Monoclinic NaAlP2S6 from first principles

NaAlP2S6 was built from NaAlP2Se6 (C2; itself a constructed crystal) by replacing Se by S.

VASP relaxed the cell in HSE06+D3, with PBE PAW potentials (Na_pv, Al, P, S), a 370 eV cutoff, Gaussian smearing of 0.02 eV, 25% exact exchange screened at 0.2 1/Å, and energies, forces and stresses corrected to twice the k-points along each axis by r2SCAN's change. A copy was also relaxed with r2SCAN+D3(BJ) (our DFT code).

Computing times, on virtual CPUs of a shared AMD EPYC server
Method | k-points | One run
HSE06+D3 (VASP) | 2×2×2 | not given
r2SCAN+D3(BJ) (our DFT code) | 4×4×4 | 49 s on 1 CPU
r2SCAN+D3(BJ)-ATM (our DFT code) | 4×4×4 | 29 s on 1 CPU
DD-r2SCANH (our DFT code) | 3×3×2 | 76 s on 1 CPU
One run is the wall time to compute the 10-atom cell from scratch, at fixed geometry with those k-points, plus any analysis of its bands, orbitals and charges, which differs between methods. One run of DD-r2SCANH (our DFT code) leaves out the run for its permittivity. Semilocal runs correct the energies, forces and stresses of HSE06+D3 (VASP) for a coarse k-mesh, and a single run's time leaves them out.

The formation energy's elemental references include orthorhombic P and the S8 molecule. HSE06+D3 (VASP): In tests on layered crystals, this functional mostly had a layer's own lattice within 1%, but put the layers 2 to 3% too far apart. The HSE06+D3 k-mesh is coarse, which can put its gap about 0.1 eV off.

{"space_group": "C2 (No. 5)", "abc_angstrom": [6.055, 10.496, 6.905], "angles": [90, 106.49, 90], "sites": [["Na", "2a", 0, 0.0005, 0], ["Al", "2a", 0, 0.6666, 0], ["P", "4c", 0.0537, 0.3338, 0.1646], ["S", "4c", 0.202, 0.5061, 0.2458], ["S", "4c", 0.2762, 0.1859, 0.2436], ["S", "4c", 0.2412, 0.3089, 0.7563]]}

At 0 K, HSE06+D3 finds no imaginary vibration at the zone centre.

Band gap (eV): HSE06+D3 gives 3.80, r2SCAN+D3(BJ) gives 3.12
Formation energy (eV/atom): r2SCAN+D3(BJ) gives −0.833
Volume per atom (Å³): HSE06+D3 gives 21.04, r2SCAN+D3(BJ) gives 20.62

In HSE06+D3 the gap is indirect; the conduction edge is mainly Al s, S p and S s. Local-orbital optB88-vdW in the program CP2K has no result, as its relaxation didn't settle in 14 steps.

A sample of this composition has been made, with a cell that fits Fdd2 (Kuhn et al., 2013).